Relaxed structures: Li2Se

Hydrostatic pressure was applied to Li2Se. The atoms and the lattice relaxed at each pressure.

Li2Se (Fm-3m), relaxed in PW91 (VASP):
{"group": "Fm-3m", "cell": {"a": 6.016}, "sites": [["Li", "8c", 0.25, 0.25, 0.25], ["Se", "4a", 0, 0, 0]]}

Li2Se (Fm-3m), at 1.5 GPa, relaxed in PBEsol (Quantum ESPRESSO):
{"group": "Fm-3m", "cell": {"a": 5.861}, "sites": [["Li", "8c", 0.25, 0.25, 0.25], ["Se", "4a", 0, 0, 0]]}

Li2Se (Fm-3m), at 1.5 GPa, relaxed in PW91 (VASP):
{"group": "Fm-3m", "cell": {"a": 5.934}, "sites": [["Li", "8c", 0.25, 0.25, 0.25], ["Se", "4a", 0, 0, 0]]}

Li2Se (Fm-3m), at 1.5 GPa, relaxed in r2SCAN+D4 (VASP):
{"group": "Fm-3m", "cell": {"a": 5.884}, "sites": [["Li", "8c", 0.25, 0.25, 0.25], ["Se", "4a", 0, 0, 0]]}

Li2Se (Fm-3m), at 3 GPa, relaxed in PBEsol (Quantum ESPRESSO):
{"group": "Fm-3m", "cell": {"a": 5.795}, "sites": [["Li", "8c", 0.25, 0.25, 0.25], ["Se", "4a", 0, 0, 0]]}

Li2Se (Fm-3m), at 3 GPa, relaxed in PW91 (VASP):
{"group": "Fm-3m", "cell": {"a": 5.864}, "sites": [["Li", "8c", 0.25, 0.25, 0.25], ["Se", "4a", 0, 0, 0]]}

Li2Se (Fm-3m), at 3 GPa, relaxed in r2SCAN+D4 (VASP):
{"group": "Fm-3m", "cell": {"a": 5.816}, "sites": [["Li", "8c", 0.25, 0.25, 0.25], ["Se", "4a", 0, 0, 0]]}

Li2Se (Fm-3m), at 6 GPa, relaxed in PBEsol (Quantum ESPRESSO):
{"group": "Fm-3m", "cell": {"a": 5.685}, "sites": [["Li", "8c", 0.25, 0.25, 0.25], ["Se", "4a", 0, 0, 0]]}

Li2Se (Fm-3m), at 6 GPa, relaxed in PW91 (VASP):
{"group": "Fm-3m", "cell": {"a": 5.749}, "sites": [["Li", "8c", 0.25, 0.25, 0.25], ["Se", "4a", 0, 0, 0]]}

Li2Se (Fm-3m), at 6 GPa, relaxed in r2SCAN+D4 (VASP):
{"group": "Fm-3m", "cell": {"a": 5.697}, "sites": [["Li", "8c", 0.25, 0.25, 0.25], ["Se", "4a", 0, 0, 0]]}
